Relaxed structures: LaYV2O8

Biaxial strain was applied to LaYV2O8 in the (100) plane. Positive strain is tensile. The atoms and the rest of the lattice relaxed, so that the only stress is the imposed one.

LaYV2O8 (I-4), relaxed in r2SCAN:
{"group": "I-4", "cell": {"a": 5.115, "c": 11.58}, "sites": [["La", "2d", 0, 0.5, 0.75], ["O", "8g", 0.1267, 0.2494, 0.1682], ["O", "8g", 0.1454, 0.7498, 0.5757], ["V", "2b", 0, 0, 0.5], ["V", "2c", 0, 0.5, 0.25], ["Y", "2a", 0, 0, 0]]}

LaYV2O8 (I-4), -1% biaxial strain in the (100) plane, relaxed in r2SCAN:
{"group": "C2", "cell": {"a": 7.209, "b": 11.464, "c": 5.064, "beta": 134.19}, "sites": [["La", "2b", 0, 0.2501, 0.5], ["O", "4c", 0.1267, 0.8325, 0.3755], ["O", "4c", 0.1458, 0.4238, 0.8954], ["O", "4c", 0.2488, 0.5762, 0.3954], ["O", "4c", 0.2494, 0.6677, 0.8774], ["V", "2a", 0, 0.501, 0], ["V", "2b", 0, 0.7491, 0.5], ["Y", "2a", 0, 0.9996, 0]]}

LaYV2O8 (I-4), -1% biaxial strain in the (100) plane, relaxed in PBEsol:
{"group": "C2", "cell": {"a": 7.171, "b": 11.378, "c": 5.036, "beta": 134.17}, "sites": [["La", "2b", 0, 0.2501, 0.5], ["O", "4c", 0.1282, 0.833, 0.3761], ["O", "4c", 0.1469, 0.4232, 0.8955], ["O", "4c", 0.2496, 0.167, 0.1198], ["O", "4c", 0.25, 0.5769, 0.398], ["V", "2a", 0, 0.5012, 0], ["V", "2b", 0, 0.7489, 0.5], ["Y", "2a", 0, 0.9996, 0]]}

LaYV2O8 (I-4), -2% biaxial strain in the (100) plane, relaxed in r2SCAN:
{"group": "C2", "cell": {"a": 7.185, "b": 11.349, "c": 5.012, "beta": 133.36}, "sites": [["La", "2a", 0, 0.2502, 0], ["O", "4c", 0.1267, 0.833, 0.875], ["O", "4c", 0.1463, 0.4233, 0.3959], ["O", "4c", 0.2473, 0.5767, 0.8956], ["O", "4c", 0.2483, 0.6672, 0.3781], ["V", "2a", 0, 0.7479, 0], ["V", "2b", 0, 0.5023, 0.5], ["Y", "2b", 0, 0.9993, 0.5]]}

LaYV2O8 (I-4), -2% biaxial strain in the (100) plane, relaxed in PBEsol:
{"group": "C2", "cell": {"a": 7.144, "b": 11.263, "c": 4.985, "beta": 133.31}, "sites": [["La", "2a", 0, 0.2502, 0], ["O", "4c", 0.1281, 0.8334, 0.8757], ["O", "4c", 0.1474, 0.4228, 0.3962], ["O", "4c", 0.2485, 0.5774, 0.8986], ["O", "4c", 0.2493, 0.6665, 0.3814], ["V", "2a", 0, 0.7475, 0], ["V", "2b", 0, 0.5027, 0.5], ["Y", "2b", 0, 0.9993, 0.5]]}

LaYV2O8 (I-4), -3% biaxial strain in the (100) plane, relaxed in r2SCAN:
{"group": "C2", "cell": {"a": 7.158, "b": 11.233, "c": 4.961, "beta": 132.48}, "sites": [["La", "2a", 0, 0.2503, 0], ["O", "4c", 0.1267, 0.8333, 0.8747], ["O", "4c", 0.1468, 0.4229, 0.3967], ["O", "4c", 0.2458, 0.5772, 0.8962], ["O", "4c", 0.2472, 0.6668, 0.3794], ["V", "2a", 0, 0.7465, 0], ["V", "2b", 0, 0.5038, 0.5], ["Y", "2b", 0, 0.999, 0.5]]}

LaYV2O8 (I-4), -3% biaxial strain in the (100) plane, relaxed in PBEsol:
{"group": "C2", "cell": {"a": 7.117, "b": 11.148, "c": 4.935, "beta": 132.4}, "sites": [["La", "2a", 0, 0.2504, 0], ["O", "4c", 0.1281, 0.8337, 0.8755], ["O", "4c", 0.148, 0.4225, 0.3973], ["O", "4c", 0.2469, 0.5781, 0.8995], ["O", "4c", 0.2482, 0.6659, 0.383], ["V", "2a", 0, 0.7459, 0], ["V", "2b", 0, 0.5044, 0.5], ["Y", "2b", 0, 0.9991, 0.5]]}

LaYV2O8 (I-4), -3% biaxial strain in the (100) plane, other dimensions held, relaxed in r2SCAN:
{"group": "C2", "cell": {"a": 7.126, "b": 11.233, "c": 4.961, "beta": 134.13}, "sites": [["La", "2b", 0, 0.2503, 0.5], ["O", "4c", 0.1305, 0.834, 0.3796], ["O", "4c", 0.1499, 0.4226, 0.9], ["O", "4c", 0.2485, 0.5779, 0.4004], ["O", "4c", 0.2486, 0.6655, 0.882], ["V", "2a", 0, 0.5014, 0], ["V", "2b", 0, 0.7487, 0.5], ["Y", "2a", 0, 0.9995, 0]]}

LaYV2O8 (I-4), -3% biaxial strain in the (100) plane, other dimensions held, relaxed in PBEsol:
{"group": "C2", "cell": {"a": 7.088, "b": 11.148, "c": 4.935, "beta": 134.13}, "sites": [["La", "2b", 0, 0.2504, 0.5], ["O", "4c", 0.1324, 0.8346, 0.3809], ["O", "4c", 0.1515, 0.422, 0.9009], ["O", "4c", 0.2492, 0.6647, 0.8849], ["O", "4c", 0.2493, 0.5788, 0.4031], ["V", "2a", 0, 0.5016, 0], ["V", "2b", 0, 0.7486, 0.5], ["Y", "2a", 0, 0.9995, 0]]}
